Relaxed structures: Co4HfZrSi4

A uniaxial stress strained Co4HfZrSi4 along [100]. Positive strain is tensile. Indices refer to the conventional cell of the ordered crystal (C2/m). On the tetragonal axes of the simpler crystal in which Zr and Hf aren't told apart, [100] is of the type <101>. The atoms and the rest of the lattice relaxed, so that the only stress is the imposed one.

Co4HfZrSi4 (C2/m), relaxed in PBEsol (VASP):
{"group": "C2/m", "cell": {"a": 10.241, "b": 3.698, "c": 7.392, "beta": 111.16}, "sites": [["Co", "4i", 0.2495, 0, 0.8743], ["Co", "4i", 0.2495, 0.5, 0.6243], ["Hf", "2c", 0, 0, 0.5], ["Si", "4i", 0.1217, 0.5, 0.311], ["Si", "4i", 0.1219, 0.5, 0.8109], ["Zr", "2a", 0, 0, 0]]}

Co4HfZrSi4 (C2/m), +1% uniaxial strain along [100], relaxed in PBEsol (VASP):
{"group": "C2/m", "cell": {"a": 10.344, "b": 3.687, "c": 7.385, "beta": 111.36}, "sites": [["Co", "4i", 0.2493, 0.5, 0.6246], ["Co", "4i", 0.2496, 0, 0.874], ["Hf", "2c", 0, 0, 0.5], ["Si", "4i", 0.1214, 0.5, 0.3105], ["Si", "4i", 0.1216, 0.5, 0.8104], ["Zr", "2a", 0, 0, 0]]}

Co4HfZrSi4 (C2/m), +1% uniaxial strain along [100], relaxed in PBE (CP2K):
{"group": "C2/m", "cell": {"a": 10.435, "b": 3.725, "c": 7.463, "beta": 111.4}, "sites": [["Co", "4i", 0.2492, 0.5, 0.6245], ["Co", "4i", 0.2495, 0, 0.874], ["Hf", "2c", 0, 0, 0.5], ["Si", "4i", 0.121, 0.5, 0.3103], ["Si", "4i", 0.1211, 0.5, 0.81], ["Zr", "2a", 0, 0, 0]]}

Co4HfZrSi4 (C2/m), +2% uniaxial strain along [100], relaxed in PBEsol (VASP):
{"group": "C2/m", "cell": {"a": 10.446, "b": 3.677, "c": 7.379, "beta": 111.57}, "sites": [["Co", "4i", 0.2491, 0.5, 0.6249], ["Co", "4i", 0.2497, 0, 0.8738], ["Hf", "2c", 0, 0, 0.5], ["Si", "4i", 0.1213, 0.5, 0.31], ["Si", "4i", 0.1214, 0.5, 0.8099], ["Zr", "2a", 0, 0, 0]]}

Co4HfZrSi4 (C2/m), +2% uniaxial strain along [100], relaxed in PBE (CP2K):
{"group": "C2/m", "cell": {"a": 10.538, "b": 3.714, "c": 7.457, "beta": 111.6}, "sites": [["Co", "4i", 0.2491, 0.5, 0.6248], ["Co", "4i", 0.2496, 0, 0.8738], ["Hf", "2c", 0, 0, 0.5], ["Si", "4i", 0.1208, 0.5, 0.3098], ["Si", "4i", 0.1209, 0.5, 0.8096], ["Zr", "2a", 0, 0, 0]]}

Co4HfZrSi4 (C2/m), +3% uniaxial strain along [100], relaxed in PBEsol (VASP):
{"group": "C2/m", "cell": {"a": 10.548, "b": 3.666, "c": 7.375, "beta": 111.77}, "sites": [["Co", "4i", 0.2489, 0.5, 0.6251], ["Co", "4i", 0.2498, 0, 0.8735], ["Hf", "2c", 0, 0, 0.5], ["Si", "4i", 0.1212, 0.5, 0.3096], ["Si", "4i", 0.1212, 0.5, 0.8096], ["Zr", "2a", 0, 0, 0]]}

Co4HfZrSi4 (C2/m), +3% uniaxial strain along [100], relaxed in PBE (CP2K):
{"group": "C2/m", "cell": {"a": 10.641, "b": 3.704, "c": 7.452, "beta": 111.82}, "sites": [["Co", "4i", 0.2488, 0.5, 0.625], ["Co", "4i", 0.2497, 0, 0.8735], ["Hf", "2c", 0, 0, 0.5], ["Si", "4i", 0.1207, 0.5, 0.3094], ["Si", "4i", 0.1207, 0.5, 0.8092], ["Zr", "2a", 0, 0, 0]]}

Co4HfZrSi4 (C2/m), +3% uniaxial strain along [100], other dimensions held, relaxed in PBEsol (VASP):
{"group": "C2/m", "cell": {"a": 10.548, "b": 3.698, "c": 7.422, "beta": 111.73}, "sites": [["Co", "4i", 0.2491, 0.5, 0.6251], ["Co", "4i", 0.2496, 0, 0.8735], ["Hf", "2c", 0, 0, 0.5], ["Si", "4i", 0.1216, 0.5, 0.3099], ["Si", "4i", 0.1216, 0.5, 0.8099], ["Zr", "2a", 0, 0, 0]]}

Co4HfZrSi4 (C2/m), +3% uniaxial strain along [100], other dimensions held, relaxed in PBE (CP2K):
{"group": "C2/m", "cell": {"a": 10.641, "b": 3.736, "c": 7.501, "beta": 111.78}, "sites": [["Co", "4i", 0.249, 0.5, 0.625], ["Co", "4i", 0.2496, 0, 0.8735], ["Hf", "2c", 0, 0, 0.5], ["Si", "4i", 0.1211, 0.5, 0.3097], ["Si", "4i", 0.1211, 0.5, 0.8095], ["Zr", "2a", 0, 0, 0]]}
